Crystal record: Pb3CdS4 (Amm2)

The starting structure is that of PbS (Cmcm), with 1/4 of the Pb replaced by Cd in one ordered arrangement.

How was it computed?
Structure relaxed by r2SCAN+rVV10 in the program VASP. Also run on that structure: the hybrid HSE06 (VASP) and the hybrid B1WC (VASP). Relaxed separately: rev-vdW-DF2 (Quantum ESPRESSO).

Computing times, on virtual CPUs of a shared Intel Xeon server
Method | k-points | One run
r2SCAN+rVV10 (VASP) | 3×7×7 | not given
rev-vdW-DF2 (Quantum ESPRESSO) | 3×7×7 | 4.5 min on 8 CPUs
r2SCAN+rVV10 (VASP, second run) | 3×7×7 | not given
B1WC (VASP) | 2×4×4 | not given
HSE06 (VASP) | 2×4×4 | not given
One run is the wall time to compute the 8-atom cell from scratch, at fixed geometry with those k-points, plus any analysis of its bands, orbitals and charges, which differs between methods. Semilocal runs correct the energies, forces and stresses of HSE06 (VASP) for a coarse k-mesh, and a single run's time leaves them out.

A machine-learned potential finds that this structure, once disturbed, distorts and gains at least 49 meV per atom. Spin-orbit coupling is left out of the properties listed below, though the crystal holds Pb. The formation energy's elemental references include the S8 molecule. B1WC is a global hybrid on the Wu-Cohen GGA, made for ferroelectric oxides. The HSE06 k-mesh is coarse, which can put its gap about 0.05 eV off.

What does the calculation predict?
Property | r2SCAN+rVV10 | HSE06 | rev-vdW-DF2 | B1WC
Band gap (eV) | 0.88 | 1.17 | 0.61 | 1.25
Formation energy (eV/atom) | −0.659 | n/a | −0.581 | n/a
Volume per atom (Å³) | 24.77 | n/a | 24.95 | n/a
Harmonic-mean electron mass (m_e) | 0.183 | 0.181 | n/a | n/a
Harmonic-mean hole mass (m_e) | 0.25 | 0.24 | n/a | n/a

In r2SCAN+rVV10 the gap is indirect; the valence edge is mainly S p and Pb s; the conduction edge is mainly Pb p.

Where are the atoms?
Orthorhombic, Amm2 (No. 38), with a = 8.350 Å, b = 4.003 Å, c = 11.854 Å
S 4c (0.275, 0, 0.3634), 2b (1/2, 0, 0.6312), 2a (0, 0, 0.6561)
Cd 2b (1/2, 0, 0.8486)
Pb 4c (0.254, 0, 0.1292), 2a (0, 0, 0.8789)

Cd has 5 S at 2.58 to 2.75 Å; Pb has 5 S at 2.64 to 3.05 Å.